Relaxed structures: La3Si2N3O4

One point defect at a time was put into La3Si2N3O4: La vacancy (12-fold site); N interstitial; Cu interstitial. The perfect cell has 60 atoms. Its lattice was held, and the atoms relaxed.

La3Si2N3O4 (I-4m2), relaxed in SG4 (VASP):
{"group": "I-4m2", "cell": {"a": 3.657, "c": 20.791}, "sites": [["La", "2a", 0, 0, 0], ["La", "4e", 0, 0, 0.1803], ["N", "2b", 0, 0, 0.5], ["N", "4f", 0, 0.5, 0.0956], ["O", "4e", 0, 0, 0.2987], ["O", "4f", 0, 0.5, 0.5974], ["Si", "4e", 0, 0, 0.415]]}

La3Si2N3O4 (I-4m2), relaxed in r2SCAN+SOC (our DFT code):
{"group": "I-4m2", "cell": {"a": 3.661, "c": 21.288}, "sites": [["La", "2a", 0, 0, 0], ["La", "4e", 0, 0, 0.1805], ["N", "2b", 0, 0, 0.5], ["N", "4f", 0, 0.5, 0.0949], ["O", "4e", 0, 0, 0.2968], ["O", "4f", 0, 0.5, 0.5959], ["Si", "4e", 0, 0, 0.4173]]}

A neutral La vacancy (12-fold site) in La3Si2N3O4 (I-4m2), 60-atom cell, spin-polarized, relaxed in r2SCAN (our DFT code):
{"group": "I-4", "cell": {"a": 8.188, "c": 21.285}, "sites": [["La", "4e", 0, 0, 0.1832], ["La", "8g", 0.0964, 0.6989, 0.6814], ["La", "8g", 0.0965, 0.7002, 0.3184], ["La", "8g", 0.1007, 0.6994, 0.4994], ["N", "2b", 0, 0, 0.5], ["N", "4f", 0, 0.5, 0.5947], ["N", "8g", 0.0986, 0.699, 0.9997], ["N", "8g", 0.1045, 0.2067, 0.4054], ["N", "8g", 0.1061, 0.2054, 0.0991], ["O", "4e", 0, 0, 0.2961], ["O", "4f", 0, 0.5, 0.0945], ["O", "8g", 0.0935, 0.1873, 0.5961], ["O", "8g", 0.0965, 0.6996, 0.7945], ["O", "8g", 0.0994, 0.7015, 0.2054], ["O", "8g", 0.102, 0.1979, 0.9021], ["Si", "4e", 0, 0, 0.4177], ["Si", "8g", 0.0866, 0.7179, 0.9207], ["Si", "8g", 0.0936, 0.7116, 0.0801]]}

A neutral La vacancy (12-fold site) in La3Si2N3O4 (I-4m2), 60-atom cell, spin-polarized, relaxed in PBEsol (our DFT code):
{"group": "I-4", "cell": {"a": 8.183, "c": 20.875}, "sites": [["La", "4e", 0, 0, 0.1814], ["La", "8g", 0.0961, 0.7001, 0.3185], ["La", "8g", 0.0973, 0.6992, 0.6814], ["La", "8g", 0.1037, 0.6978, 0.4995], ["N", "2b", 0, 0, 0.5], ["N", "4f", 0, 0.5, 0.5958], ["N", "8g", 0.1013, 0.6941, 0.9999], ["N", "8g", 0.1025, 0.2015, 0.4043], ["N", "8g", 0.1036, 0.2059, 0.0992], ["O", "4e", 0, 0, 0.2982], ["O", "4f", 0, 0.5, 0.0963], ["O", "8g", 0.0972, 0.7001, 0.7965], ["O", "8g", 0.0994, 0.197, 0.5965], ["O", "8g", 0.1004, 0.7013, 0.2036], ["O", "8g", 0.1006, 0.2006, 0.9018], ["Si", "4e", 0, 0, 0.4156], ["Si", "8g", 0.0949, 0.7098, 0.9176], ["Si", "8g", 0.0969, 0.709, 0.0825]]}

A neutral N interstitial in La3Si2N3O4 (I-4m2), 60-atom cell, spin-polarized, relaxed in r2SCAN (our DFT code):
61
Lattice="3.6617 7.3234 0 7.3234 -3.6617 0 5.4925 1.8308 -10.6427" pbc="T T T"
N 10.953 7.302 -10.608
Si 10.828 3.38 -9.059
Si 10.973 -0.036 -9.018
N 11.218 5.083 -8.97
Si 7.479 0.241 -8.925
Si 7.323 3.643 -8.943
Si 14.651 3.631 -8.929
O 9.169 0.04 -8.66
O 12.812 -0.03 -8.659
N 14.592 5.548 -8.684
N 11.011 1.738 -8.647
N 7.303 1.887 -8.57
O 9.182 3.612 -8.635
N 7.39 5.378 -8.608
O 13.023 3.552 -8.505
O 8.956 7.375 -8.514
N 10.813 6.008 -8.123
La 5.46 1.827 -6.826
La 12.8 1.774 -6.837
La 12.866 5.446 -6.805
La 9.16 1.837 -6.717
La 9.007 5.504 -6.687
O 10.92 3.659 -6.263
O 10.988 -0.043 -6.244
O 7.337 3.631 -6.212
O 7.381 7.337 -6.174
O 7.234 0.271 -6.104
O 9.153 -1.868 -4.408
O 5.473 5.449 -4.388
O 9.216 1.804 -4.299
O 9.149 5.419 -3.957
O 5.479 1.834 -3.884
La 11.022 3.597 -3.856
La 3.581 -0.041 -3.82
La 7.386 -0.023 -3.821
La 3.649 3.643 -3.832
La 7.308 3.619 -3.798
O 5.483 -0.069 -2.138
N 3.595 1.773 -2.055
O 9.189 3.601 -2.067
Si 5.523 -1.875 -1.995
N 7.388 -1.87 -2.049
O 9.18 -0.029 -2.034
Si 5.485 1.762 -2
N 7.377 1.788 -2.038
O 5.469 3.631 -1.987
N 3.676 5.441 -2.025
N 7.261 5.428 -2.039
O 5.478 7.246 -2.031
Si 1.827 1.8 -1.762
Si 9.184 1.785 -1.788
Si 5.462 5.437 -1.743
La 3.681 -0.07 -0.223
N 5.496 -1.844 -0.133
La 7.342 -0.045 -0.078
N 5.479 1.643 -0.147
La 7.352 3.585 -0.119
N 1.846 1.772 -0.026
N 9.188 1.772 -0.03
La 3.686 3.606 -0.019
La 10.944 3.651 -0.039

A neutral N interstitial in La3Si2N3O4 (I-4m2), 60-atom cell, spin-polarized, relaxed in PBEsol (our DFT code):
61
Lattice="3.6596 7.3191 0 7.3191 -3.6596 0 5.4894 1.8298 -10.4376" pbc="T T T"
N 10.955 7.296 -10.403
Si 10.954 -0.052 -8.788
Si 10.906 3.39 -8.818
N 11.209 5.11 -8.779
Si 7.406 0.235 -8.704
Si 14.64 3.626 -8.748
Si 7.334 3.658 -8.727
N 10.973 1.719 -8.453
N 14.576 5.499 -8.496
O 9.146 0.011 -8.44
O 12.797 -0.039 -8.446
N 7.324 1.903 -8.399
O 12.931 3.525 -8.41
O 9.19 3.651 -8.416
N 7.369 5.418 -8.437
O 9.011 7.386 -8.383
N 10.798 5.992 -7.905
La 5.464 1.829 -6.665
La 12.777 1.775 -6.694
La 12.856 5.436 -6.672
La 9.153 1.83 -6.597
La 8.971 5.492 -6.537
O 10.965 3.616 -6.177
O 10.972 -0.047 -6.146
O 7.33 3.633 -6.132
O 7.339 7.327 -6.116
O 7.267 0.322 -6.012
O 9.151 -1.877 -4.275
O 5.485 5.441 -4.274
O 9.205 1.803 -4.106
O 9.137 5.421 -3.981
O 5.466 1.829 -3.905
La 3.592 -0.039 -3.751
La 7.364 -0.031 -3.752
La 3.661 3.631 -3.756
La 11.018 3.605 -3.782
La 7.295 3.621 -3.734
O 5.479 -0.073 -2.116
O 9.173 3.612 -2.058
N 7.363 -1.877 -2.015
O 9.174 -0.044 -2.034
N 3.619 1.776 -2.015
Si 5.485 1.755 -1.951
N 7.35 1.78 -2.021
O 5.476 3.627 -1.972
N 3.688 5.447 -2.005
N 7.275 5.435 -2.009
O 5.486 7.26 -2.011
Si 5.506 -1.874 -1.938
Si 1.833 1.794 -1.772
Si 9.178 1.786 -1.848
Si 5.472 5.441 -1.742
N 5.488 -1.853 -0.108
La 3.675 -0.059 -0.149
La 7.347 -0.049 -0.077
N 5.485 1.643 -0.127
N 9.185 1.77 -0.063
La 7.35 3.58 -0.112
N 1.846 1.785 -0.023
La 3.69 3.604 -0.024
La 10.941 3.644 -0.044

A neutral Cu interstitial in La3Si2N3O4 (I-4m2), 60-atom cell, relaxed in r2SCAN (our DFT code):
{"group": "I-4", "cell": {"a": 8.188, "c": 21.285}, "sites": [["Cu", "2d", 0, 0.5, 0.75], ["La", "2a", 0, 0, 0], ["La", "4e", 0, 0, 0.1816], ["La", "8g", 0.1011, 0.7013, 0.4993], ["La", "8g", 0.1051, 0.6984, 0.3184], ["La", "8g", 0.1105, 0.7191, 0.6753], ["N", "2b", 0, 0, 0.5], ["N", "4f", 0, 0.5, 0.596], ["N", "8g", 0.0953, 0.2032, 0.4073], ["N", "8g", 0.0971, 0.699, 0.9998], ["N", "8g", 0.1031, 0.1993, 0.095], ["O", "4e", 0, 0, 0.2987], ["O", "4f", 0, 0.5, 0.0957], ["O", "8g", 0.0975, 0.1995, 0.5945], ["O", "8g", 0.0982, 0.6978, 0.2022], ["O", "8g", 0.0997, 0.7023, 0.7945], ["O", "8g", 0.1025, 0.1978, 0.905], ["Si", "4e", 0, 0, 0.4185], ["Si", "8g", 0.0962, 0.6986, 0.082], ["Si", "8g", 0.0982, 0.6979, 0.9176]]}

A neutral Cu interstitial in La3Si2N3O4 (I-4m2), 60-atom cell, relaxed in PBEsol (our DFT code):
{"group": "I-4", "cell": {"a": 8.183, "c": 20.875}, "sites": [["Cu", "2d", 0, 0.5, 0.75], ["La", "2a", 0, 0, 0], ["La", "4e", 0, 0, 0.1816], ["La", "8g", 0.1012, 0.7012, 0.4993], ["La", "8g", 0.1049, 0.6986, 0.3184], ["La", "8g", 0.1108, 0.7195, 0.6755], ["N", "2b", 0, 0, 0.5], ["N", "4f", 0, 0.5, 0.5969], ["N", "8g", 0.0948, 0.2036, 0.4068], ["N", "8g", 0.0969, 0.6989, 0.9998], ["N", "8g", 0.1031, 0.1993, 0.0958], ["O", "4e", 0, 0, 0.3002], ["O", "4f", 0, 0.5, 0.0973], ["O", "8g", 0.0978, 0.1996, 0.5958], ["O", "8g", 0.0982, 0.6978, 0.2007], ["O", "8g", 0.0996, 0.7021, 0.7958], ["O", "8g", 0.1021, 0.1975, 0.9037], ["Si", "4e", 0, 0, 0.4166], ["Si", "8g", 0.096, 0.6986, 0.084], ["Si", "8g", 0.0981, 0.6977, 0.9156]]}

A neutral Cu interstitial in La3Si2N3O4 (I-4m2), 60-atom cell, relaxed in SG4 (VASP):
{"group": "I-4", "cell": {"a": 8.177, "c": 20.791}, "sites": [["Cu", "2d", 0, 0.5, 0.75], ["La", "2a", 0, 0, 0], ["La", "4e", 0, 0, 0.1814], ["La", "8g", 0.1012, 0.7012, 0.4993], ["La", "8g", 0.1049, 0.6986, 0.3185], ["La", "8g", 0.1108, 0.7195, 0.6754], ["N", "2b", 0, 0, 0.5], ["N", "4f", 0, 0.5, 0.5971], ["N", "8g", 0.0947, 0.2036, 0.4068], ["N", "8g", 0.0969, 0.6988, 0.9998], ["N", "8g", 0.103, 0.1993, 0.0959], ["O", "4e", 0, 0, 0.3007], ["O", "4f", 0, 0.5, 0.0974], ["O", "8g", 0.0979, 0.1997, 0.5959], ["O", "8g", 0.0981, 0.6979, 0.2003], ["O", "8g", 0.0998, 0.7023, 0.7963], ["O", "8g", 0.102, 0.1975, 0.9036], ["Si", "4e", 0, 0, 0.4163], ["Si", "8g", 0.0959, 0.6986, 0.0843], ["Si", "8g", 0.0981, 0.6977, 0.9154]]}

A neutral Cu interstitial in La3Si2N3O4 (I-4m2), 60-atom cell, relaxed in r2SCAN+SOC (our DFT code):
{"group": "I-4", "cell": {"a": 8.187, "c": 21.288}, "sites": [["Cu", "2a", 0, 0, 0], ["La", "2c", 0, 0.5, 0.25], ["La", "4f", 0, 0.5, 0.0684], ["La", "8g", 0.1011, 0.2013, 0.7493], ["La", "8g", 0.1051, 0.1984, 0.5684], ["La", "8g", 0.1105, 0.2192, 0.9253], ["N", "2d", 0, 0.5, 0.75], ["N", "4e", 0, 0, 0.154], ["N", "8g", 0.0953, 0.7032, 0.6573], ["N", "8g", 0.0971, 0.199, 0.2498], ["N", "8g", 0.1031, 0.6993, 0.345], ["O", "4e", 0, 0, 0.3457], ["O", "4f", 0, 0.5, 0.5487], ["O", "8g", 0.0974, 0.6995, 0.8445], ["O", "8g", 0.0982, 0.1978, 0.4522], ["O", "8g", 0.0997, 0.2023, 0.0445], ["O", "8g", 0.1025, 0.6978, 0.155], ["Si", "4f", 0, 0.5, 0.6685], ["Si", "8g", 0.0962, 0.1986, 0.332], ["Si", "8g", 0.0982, 0.1979, 0.1676]]}
